Relaxed structures: Ta2NbC3

Films of Ta2NbC3 with (10-10) faces were cut to different thicknesses. Each has the bulk's composition, and bare surfaces. Indices refer to the conventional cell of the ordered crystal (P-3m1). On the cubic axes of the simpler crystal in which Nb and Ta aren't told apart, (10-10) is of the type {211}. The in-plane lattice was held at the bulk's, and all atoms relaxed.

The (10-10) surface of Ta2NbC3 (P-3m1), 5.5 Å film, relaxed in PBE:
12
Lattice="3.1663 0 0 0 7.7626 0 0 0 17.5723" pbc="T T F"
C 0 5.086 6.629
Ta 0 1.354 6.778
C 1.583 0.103 7.368
Nb 1.583 4.035 7.401
Ta 0 6.498 8.122
C 0 2.568 8.383
C 1.583 5.195 9.189
Ta 1.583 1.264 9.451
Nb 0 3.728 10.171
C 0 7.659 10.205
Ta 1.583 6.409 10.795
C 1.583 2.676 10.943

The (10-10) surface of Ta2NbC3 (P-3m1), 5.5 Å film, relaxed in r2SCAN:
12
Lattice="3.1594 0 0 0 7.7455 0 0 0 17.5723" pbc="T T F"
C 0 5.077 6.636
Ta 0 1.359 6.791
C 1.58 0.111 7.382
Nb 1.58 4.03 7.392
Ta 0 6.487 8.112
C 0 2.558 8.39
C 1.58 5.187 9.182
Ta 1.58 1.259 9.461
Nb 0 3.716 10.18
C 0 7.635 10.19
Ta 1.58 6.387 10.781
C 1.58 2.669 10.936

The (10-10) surface of Ta2NbC3 (P-3m1), 8.2 Å film, relaxed in PBE:
18
Lattice="3.1663 0 0 0 7.7626 0 0 0 20.3157" pbc="T T F"
C 0 5.079 6.652
Ta 0 1.301 6.764
C 1.583 0.074 7.371
Nb 1.583 4.014 7.406
Ta 0 6.463 8.207
C 0 2.535 8.345
C 1.583 5.171 9.192
Ta 1.583 1.315 9.382
C 0 0 10.158
Nb 0 3.881 10.158
Ta 1.583 6.448 10.934
C 1.583 2.592 11.124
C 0 5.228 11.971
Ta 0 1.299 12.109
Nb 1.583 3.749 12.91
C 1.583 7.688 12.944
Ta 0 6.462 13.552
C 0 2.684 13.664

The (10-10) surface of Ta2NbC3 (P-3m1), 11.0 Å film, relaxed in PBE:
24
Lattice="3.1663 0 0 0 7.7626 0 0 0 23.0591" pbc="T T F"
Ta 0 1.299 6.741
C 0 5.094 6.658
C 1.583 0.064 7.361
Nb 1.583 4.027 7.4
Ta 0 6.48 8.226
C 0 2.545 8.328
C 1.583 5.175 9.213
Ta 1.583 1.297 9.331
Nb 0 3.83 10.137
C 0 7.752 10.164
Ta 1.583 6.457 11.021
C 1.583 2.58 11.105
Ta 0 1.306 12.038
C 0 5.183 11.954
C 1.583 0.011 12.895
Nb 1.583 3.933 12.922
Ta 0 6.465 13.728
C 0 2.587 13.847
C 1.583 5.217 14.731
Ta 1.583 1.283 14.834
Nb 0 3.735 15.659
C 0 7.698 15.698
Ta 1.583 6.463 16.318
C 1.583 2.669 16.401

The (10-10) surface of Ta2NbC3 (P-3m1), 11.0 Å film, relaxed in r2SCAN:
24
Lattice="3.1594 0 0 0 7.7455 0 0 0 23.0591" pbc="T T F"
C 0 5.084 6.674
Ta 0 1.299 6.759
C 1.58 0.068 7.382
Nb 1.58 4.02 7.392
Ta 0 6.465 8.223
C 0 2.534 8.341
C 1.58 5.164 9.216
Ta 1.58 1.291 9.34
Nb 0 3.811 10.138
C 0 7.733 10.167
Ta 1.58 6.441 11.022
C 1.58 2.571 11.108
Ta 0 1.304 12.037
C 0 5.174 11.951
C 1.58 0.013 12.892
Nb 1.58 3.934 12.921
Ta 0 6.454 13.719
C 0 2.581 13.843
C 1.58 5.212 14.718
Ta 1.58 1.28 14.837
Nb 0 3.726 15.667
C 0 7.678 15.678
Ta 1.58 6.447 16.3
C 1.58 2.661 16.386

The (10-10) surface of Ta2NbC3 (P-3m1), 13.7 Å film, relaxed in PBE:
30
Lattice="3.1663 0 0 0 7.7626 0 0 0 25.8025" pbc="T T F"
C 0 5.12 6.666
Ta 0 1.319 6.752
C 1.583 0.077 7.365
Nb 1.583 4.056 7.406
Ta 0 6.508 8.233
C 0 2.568 8.326
C 1.583 5.188 9.221
Ta 1.583 1.313 9.344
Nb 0 3.835 10.151
C 0 7.745 10.16
Ta 1.583 6.473 11.033
C 1.583 2.59 11.103
Ta 0 1.31 11.989
C 0 5.203 11.971
C 1.583 0 12.901
Nb 1.583 3.881 12.901
C 0 2.559 13.832
Ta 0 6.452 13.814
C 1.583 5.173 14.699
Ta 1.583 1.29 14.769
C 0 0.018 15.642
Nb 0 3.928 15.652
Ta 1.583 6.449 16.458
C 1.583 2.575 16.581
C 0 5.194 17.476
Ta 0 1.255 17.57
Nb 1.583 3.706 18.397
C 1.583 7.685 18.437
C 0 2.642 19.136
Ta 0 6.444 19.051

The (10-10) surface of Ta2NbC3 (P-3m1), 13.7 Å film, relaxed in r2SCAN:
30
Lattice="3.1594 0 0 0 7.7455 0 0 0 25.8025" pbc="T T F"
C 0 5.112 6.683
Ta 0 1.318 6.773
C 1.58 0.08 7.39
Nb 1.58 4.05 7.4
Ta 0 6.494 8.234
C 0 2.557 8.341
C 1.58 5.176 9.229
Ta 1.58 1.31 9.357
Nb 0 3.818 10.153
C 0 7.724 10.168
Ta 1.58 6.459 11.037
C 1.58 2.581 11.111
Ta 0 1.307 11.988
C 0 5.196 11.972
C 1.58 0 12.901
Nb 1.58 3.873 12.901
C 0 2.549 13.83
Ta 0 6.438 13.814
C 1.58 5.164 14.692
Ta 1.58 1.287 14.766
C 0 0.021 15.635
Nb 0 3.928 15.649
Ta 1.58 6.436 16.445
C 1.58 2.569 16.574
C 0 5.189 17.462
Ta 0 1.252 17.568
Nb 1.58 3.695 18.402
C 1.58 7.666 18.413
Ta 0 6.427 19.029
C 0 2.634 19.119
